In3Ga3Se2Te4 (Cm)

The starting structure is that of GaTe (C2/m), with 1/2 of the Ga replaced by In and 1/3 of the Te replaced by Se in one ordered arrangement.

Method
The geometry is from r2SCAN+D3(BJ) (our DFT code, 500 eV cutoff) under symmetry constraints. Single-point runs followed with the hybrid HSE06@PBE (GPAW). Values from PBE+D3(BJ) (our DFT code) follow a separate relaxation.

Computing times, on virtual CPUs of a shared Intel Xeon (Granite Rapids) server
Method | k-points | One run
r2SCAN+D3(BJ) (our DFT code) | 6×6×3 | 1.8 min on 8 CPUs
r2SCAN+D3(BJ) (VASP) | 6×6×3 | not given
PBE+D3(BJ) (our DFT code) | 6×6×3 | 3.7 min on 2 CPUs
HSE06@PBE (GPAW) | 3×3×2 | not given
One run is the wall time to compute the 12-atom cell from scratch, at fixed geometry with those k-points, plus any analysis of its bands, orbitals and charges, which differs between methods.

The HSE06@PBE k-mesh misses a band edge, which was reached by a step of 0.37 eV along the r2SCAN+D3(BJ) bands. Spin-orbit coupling is left out of the properties listed below, though the crystal holds Te.

Structure
The crystal is monoclinic (Cm). Its primitive cell in extended XYZ format, in Å:
12
Lattice="0 -4.0871 0 -9.0895 2.0435 -0.2888 2.7647 0 -10.2184" pbc="T T T"
Ga -1.463 0 -4.371
Ga -3.609 0 -3.195
Ga -2.647 -2.044 -7.311
Se -5.089 -2.044 -3.405
Se -0.179 -2.044 -3.589
In -4.897 -2.044 -6.032
In -0.954 -2.044 -1.04
In -5.314 0 -9.595
Te -2.877 0 -0.651
Te -3.376 -2.044 -9.856
Te -0.973 0 -6.975
Te -6.572 0 -7.021

Properties
Band gap (eV): r2SCAN+D3(BJ) gives 0.90, HSE06@PBE gives 1.15, PBE+D3(BJ) gives 0.40
Formation energy (eV/atom): r2SCAN+D3(BJ) gives −0.478, PBE+D3(BJ) gives −0.338
Volume per atom (Å³): r2SCAN+D3(BJ) gives 31.91, PBE+D3(BJ) gives 30.99
Harmonic-mean electron mass (m_e): r2SCAN+D3(BJ) gives 0.249, PBE+D3(BJ) gives 0.197

In r2SCAN+D3(BJ) the gap is direct.

Stability
At 0 K, the machine-learned potential PET-OMat-S+D3(BJ) finds no imaginary vibration in a supercell of 48 atoms.